Relaxed structures: BaTiO3

In BaTiO3, one Ba atom in 8 was replaced by Sr or Pb. All runs used one cell of 40 atoms, in which the atoms and the lattice relaxed.

BaTiO3 (Amm2), relaxed in LDA:
{"group": "Amm2", "cell": {"a": 3.923, "b": 5.588, "c": 5.598}, "sites": [["Ba", "2a", 0, 0, 0.9983], ["O", "2a", 0, 0, 0.5101], ["O", "4e", 0.5, 0.2472, 0.2618], ["Ti", "2b", 0.5, 0, 0.4881]]}

Sr substituting for Ba in BaTiO3 (Amm2), 1 in 8, relaxed in LDA:
{"group": "Fmm2", "cell": {"a": 11.14, "b": 15.671, "c": 11.158}, "sites": [["Ba", "4a", 0, 0, 0.5007], ["Ba", "8b", 0.25, 0.25, 0.2506], ["Ba", "8c", 0, 0.2492, 0.5007], ["Ba", "8d", 0.25, 0, 0.2506], ["O", "4a", 0, 0, 0.2411], ["O", "4a", 0, 0, 0.747], ["O", "8b", 0.25, 0.25, 0.4953], ["O", "8c", 0, 0.2498, 0.7453], ["O", "8d", 0.2468, 0, 0.9951], ["O", "16e", 0.1228, 0.124, 0.8708], ["O", "16e", 0.124, 0.1237, 0.1177], ["O", "16e", 0.1241, 0.1243, 0.3685], ["O", "16e", 0.1272, 0.1243, 0.6197], ["Sr", "4a", 0, 0, 0.004], ["Ti", "8c", 0, 0.1243, 0.7571], ["Ti", "8c", 0, 0.1246, 0.2543], ["Ti", "16e", 0.2486, 0.1244, 0.0054]]}

Pb substituting for Ba in BaTiO3 (Amm2), 1 in 8, relaxed in LDA:
{"group": "Fmm2", "cell": {"a": 11.163, "b": 15.677, "c": 11.192}, "sites": [["Ba", "4a", 0, 0, 0.5003], ["Ba", "8b", 0.25, 0.25, 0.2503], ["Ba", "8c", 0, 0.2499, 0.0012], ["Ba", "8d", 0.2496, 0, 0.7513], ["O", "4a", 0, 0, 0.2405], ["O", "4a", 0, 0, 0.7424], ["O", "8b", 0.25, 0.25, 0.4951], ["O", "8c", 0, 0.2495, 0.2446], ["O", "8d", 0.2492, 0, 0.9946], ["O", "16e", 0.1238, 0.1245, 0.3686], ["O", "16e", 0.1241, 0.1257, 0.8683], ["O", "16e", 0.1249, 0.1239, 0.1181], ["O", "16e", 0.1273, 0.1249, 0.6185], ["Pb", "4a", 0, 0, 0.017], ["Ti", "8c", 0, 0.1232, 0.7586], ["Ti", "8c", 0, 0.1264, 0.2558], ["Ti", "16e", 0.2497, 0.1246, 0.0056]]}
